TaCuGe2 (P4/nmm)

The starting structure is a calculated one from the Alexandria database (agm002267428).

Our DFT code relaxed the cell in r2SCAN, with our DFT code's soft PAW datasets, plane waves to 500 eV, Gaussian smearing of 0.1 eV. A copy was also relaxed with the hybrid HSE06 (our DFT code), PBEsol (our DFT code) and the machine-learned potential PET-OMat-S.

Computing times, on virtual CPUs of a shared AMD EPYC server
Method | k-points | One run
r2SCAN (our DFT code) | 10×10×4 | 86 s on 1 CPU
PBEsol (our DFT code) | 10×10×4 | 47 s on 1 CPU
TM (VASP) | 10×10×4 | not given
r2SCAN+SOC (our DFT code) | 10×10×4 | 84 s on 2 CPUs
HSE06 (our DFT code) | 8×8×3 | 60 s on 4 CPUs
PET-OMat-S | n/a | under 1 s on 1 CPU
One run is the wall time to compute the 8-atom cell from scratch, at fixed geometry with those k-points, plus any analysis of its bands, orbitals and charges, which differs between methods.

HSE06 tends to make a metal's bands too wide and its moments too large, so a GGA is often nearer to measurement. The density of states is a broadened average over interpolated bands, and can be 20% or more from the value at the Fermi level itself.

The crystal is tetragonal (P4/nmm). Its primitive cell in POSCAR format:
TaCuGe2
1.0
3.6707 0 0
0 3.6707 0
0 0 8.94
Cu Ge Ta
2 4 2
Direct
0 0 0
0.5 0.5 0
0 0 0.5
0.5 0.5 0.5
0.5 0 0.8159
0 0.5 0.1841
0.5 0 0.2725
0 0.5 0.7275

Property | r2SCAN | HSE06 | PBEsol | PET-OMat-S
Formation energy (eV/atom) | −0.157 | −0.215 | −0.229 | −0.148
Volume per atom (Å³) | 15.06 | 15.10 | 14.84 | 15.49
Bulk modulus (GPa) | n/a | 159 | 164 | n/a
Density of states at E_F (states/eV per atom) | 0.24 | 0.24 | 0.26 | n/a
Shear modulus (GPa) | n/a | 85 | 82 | n/a
Debye temperature from elasticity (K) | n/a | 377 | 371 | n/a
Highest phonon at Γ (cm⁻¹) | n/a | 246 | 244 | 231

It has no band gap in r2SCAN. It has none in HSE06 either.

At 0 K, r2SCAN finds no imaginary vibration in a supercell of 256 atoms, though PET-OMat-S finds almost no stiffness against one strain.